Relaxed structures: NbCoCu4

In NbCoCu4, every Nb atom was replaced by Ta or W. Each began in the structure of NbCoCu4, and the atoms and the lattice relaxed within its symmetry.

NbCoCu4 (F-43m), relaxed in PBEsol:
{"group": "F-43m", "cell": {"a": 6.625}, "sites": [["Co", "4c", 0.25, 0.25, 0.25], ["Cu", "16e", 0.1244, 0.1244, 0.6244], ["Nb", "4a", 0, 0, 0]]}

NbCoCu4 (F-43m), relaxed in HSE06:
{"group": "F-43m", "cell": {"a": 6.676}, "sites": [["Co", "4c", 0.25, 0.25, 0.25], ["Cu", "16e", 0.1244, 0.1244, 0.6244], ["Nb", "4a", 0, 0, 0]]}

TaCoCu4 (F-43m), relaxed in HSE06:
{"group": "F-43m", "cell": {"a": 6.664}, "sites": [["Co", "4c", 0.25, 0.25, 0.25], ["Cu", "16e", 0.1244, 0.1244, 0.6244], ["Ta", "4a", 0, 0, 0]]}

WCoCu4 (F-43m), spin-polarized, relaxed in HSE06:
{"group": "F-43m", "cell": {"a": 6.692}, "sites": [["Co", "4c", 0.25, 0.25, 0.25], ["Cu", "16e", 0.1251, 0.1251, 0.6251], ["W", "4a", 0, 0, 0]]}
